ZrCo3Ge2Si2 (Pm)

This crystal was modelled from ZrNi3Ge2Si2 (Pm; itself made from NiSi by substitution) by replacing Ni by Co.

Method
The geometry is from r2SCAN (our DFT code, 500 eV cutoff) under symmetry constraints. Single-point runs followed with the hybrid HSE03+SOC (our DFT code). Values from the hybrid HSE06 (our DFT code) and PBEsol (our DFT code) follow a separate relaxation.

Computing times, on virtual CPUs of a shared AMD EPYC server
Method | k-points | One run
r2SCAN (our DFT code) | 6×9×7 | 1.9 min on 1 CPU
PBEsol (our DFT code) | 6×9×7 | 76 s on 1 CPU
mBEEF (VASP) | 6×9×7 | not given
r2SCAN+rVV10 (our DFT code) | 6×9×7 | 68 s on 1 CPU
HSE03+SOC (our DFT code) | 5×7×6 | 4.2 min on 12 CPUs
HSE06 (our DFT code) | 5×7×6 | 82 s on 4 CPUs
One run is the wall time to compute the 8-atom cell from scratch, at fixed geometry with those k-points, plus any analysis of its bands, orbitals and charges, which differs between methods.

The properties listed below are for a state with no moment on Co. HSE06 tends to make a metal's bands too wide and its moments too large, so a GGA is often nearer to measurement. HSE03+SOC tends to make a metal's bands too wide and its moments too large, so a GGA is often nearer to measurement. HSE03 is the screened hybrid HSE with about the range that was first printed for it, which is shorter than HSE06's. The density of states is a broadened average over interpolated bands, and can be 20% or more from the value at the Fermi level itself.

Structure
The crystal is monoclinic (Pm). Its primitive cell in POSCAR format:
ZrCo3Ge2Si2
1.0
0 -0.9005 -5.9469
-3.7259 0 0
0 4.9322 -0.0002
Si Co Ge Zr
2 3 2 1
Direct
0.8207 0.5 0.6265
0.2275 0.5 0.9033
0.5088 0.5 0.2814
0.0288 0 0.7348
0.8996 0.5 0.0792
0.2185 0 0.3009
0.7664 0 0.2931
0.5297 0 0.7808

Stability
At 0 K, the machine-learned potential MACE-MPA-0 finds it unstable, with imaginary vibration in a supercell of 64 atoms (down to 34i cm⁻¹).

Properties
Method | Formation energy (eV/atom) | Volume per atom (Å³) | Density of states at E_F (states/eV per atom)
r2SCAN | −0.199 | 13.66 | 0.61
HSE06 | −0.104 | 13.57 | 0.39
PBEsol | −0.391 | 13.44 | 0.69
HSE03+SOC | n/a | n/a | 0.45

It has no band gap in r2SCAN, and the states at the Fermi level are mainly Co d. It has none in HSE03+SOC or HSE06 either.